Relaxed structures: SnGeSeTe

The Se and Te atoms of SnGeSeTe were arranged in different patterns on the sites that they share. All patterns used one cell of 16 atoms with 8 of these sites, and the atoms and the lattice relaxed.

SnGeSeTe (R-3m), R-3m order with 25% unlike pairs, relaxed in r2SCAN (VASP):
{"group": "R-3m", "cell": {"a": 4.237, "c": 41.552}, "sites": [["Ge", "6c", 0, 0, 0.2448], ["Se", "6c", 0, 0, 0.125], ["Sn", "3a", 0, 0, 0], ["Sn", "3b", 0, 0, 0.5], ["Te", "6c", 0, 0, 0.3808]]}

SnGeSeTe (R-3m), R-3m order with 25% unlike pairs, relaxed in PBEsol (VASP):
{"group": "R-3m", "cell": {"a": 4.187, "c": 41.094}, "sites": [["Ge", "6c", 0, 0, 0.2445], ["Se", "6c", 0, 0, 0.1249], ["Sn", "3a", 0, 0, 0], ["Sn", "3b", 0, 0, 0.5], ["Te", "6c", 0, 0, 0.3811]]}

SnGeSeTe (R3m), relaxed in r2SCAN (VASP):
{"group": "R3m", "cell": {"a": 4.205, "c": 22.057}, "sites": [["Ge", "3a", 0, 0, 0.5043], ["Se", "3a", 0, 0, 0.7453], ["Sn", "3a", 0, 0, 0.0133], ["Te", "3a", 0, 0, 0.2372]]}

SnGeSeTe (R-3m), R-3m order with 38% unlike pairs, unstable to distortion according to a learned potential, relaxed in PBEsol (VASP):
{"group": "R-3m", "cell": {"a": 4.187, "c": 82.196}, "sites": [["Ge", "6c", 0, 0, 0.1277], ["Ge", "6c", 0, 0, 0.3777], ["Se", "6c", 0, 0, 0.0624], ["Se", "6c", 0, 0, 0.1876], ["Sn", "3a", 0, 0, 0], ["Sn", "3b", 0, 0, 0.5], ["Sn", "6c", 0, 0, 0.2502], ["Te", "6c", 0, 0, 0.3095], ["Te", "6c", 0, 0, 0.4404]]}

SnGeSeTe (R-3m), R-3m order with 12% unlike pairs, unstable to distortion according to a learned potential, relaxed in r2SCAN (VASP):
{"group": "R-3m", "cell": {"a": 4.24, "c": 83.103}, "sites": [["Ge", "6c", 0, 0, 0.1225], ["Ge", "6c", 0, 0, 0.3725], ["Se", "6c", 0, 0, 0.0577], ["Se", "6c", 0, 0, 0.3123], ["Sn", "3a", 0, 0, 0], ["Sn", "3b", 0, 0, 0.5], ["Sn", "6c", 0, 0, 0.2551], ["Te", "6c", 0, 0, 0.1902], ["Te", "6c", 0, 0, 0.4354]]}

SnGeSeTe (R-3m), R-3m order with 12% unlike pairs, unstable to distortion according to a learned potential, relaxed in PBEsol (VASP):
{"group": "R-3m", "cell": {"a": 4.188, "c": 82.21}, "sites": [["Ge", "6c", 0, 0, 0.1276], ["Ge", "6c", 0, 0, 0.3776], ["Se", "6c", 0, 0, 0.1877], ["Se", "6c", 0, 0, 0.4426], ["Sn", "3a", 0, 0, 0], ["Sn", "3b", 0, 0, 0.5], ["Sn", "6c", 0, 0, 0.2447], ["Te", "6c", 0, 0, 0.0647], ["Te", "6c", 0, 0, 0.3096]]}
